Computed properties of ZrScAuGa (F-43m)

ZrScAuGa was modelled from LuScAuGa (F-43m; itself made from Sc2AuAg by substitution) by replacing Lu by Zr.

Structure relaxed by PBEsol in the program VASP. Relaxed separately: the machine-learned potential PET-OMat-S.

Computing times, on virtual CPUs of a shared server
Method | k-points | One run
PBEsol (VASP) | 9×9×9 | 30 s on 1 CPU
r2SCAN (VASP) | 9×9×9 | 1.9 min on 1 CPU
PET-OMat-S | n/a | under 1 s on 1 CPU
One run is the wall time to compute the 4-atom cell from scratch, at fixed geometry with those k-points, plus any analysis of its bands, orbitals and charges, which differs between methods.

A machine-learned potential finds that this structure, once disturbed, distorts and gains at least 15 meV per atom. The density of states is a broadened average over interpolated bands, and can be 20% or more from the value at the Fermi level itself. The Fermi velocity is from interpolated bands, which at times puts it 10 to 20% too low.

Property | Method and value
Formation energy (eV/atom) | PBEsol gives −0.574, PET-OMat-S gives −0.558
Volume per atom (Å³) | PBEsol gives 18.92, PET-OMat-S gives 19.73
Bulk modulus (GPa) | PET-OMat-S gives 100
Density of states at E_F (states/eV per atom) | PBEsol gives 1.36
Mean Fermi velocity (10⁵ m/s) | PBEsol gives 1.9

It has no band gap in PBEsol, and the states at the Fermi level are mainly Zr d and Sc d.

At 0 K, PET-OMat-S finds it unstable, with imaginary vibration in a supercell of 32 atoms (down to 45i cm⁻¹).

{"space_group": "F-43m (No. 216)", "abc_angstrom": [6.714, 6.714, 6.714], "angles": [90, 90, 90], "sites": [["Sc", "4d", 0.25, 0.25, 0.75], ["Ga", "4b", 0, 0, 0.5], ["Zr", "4c", 0.25, 0.25, 0.25], ["Au", "4a", 0, 0, 0]]}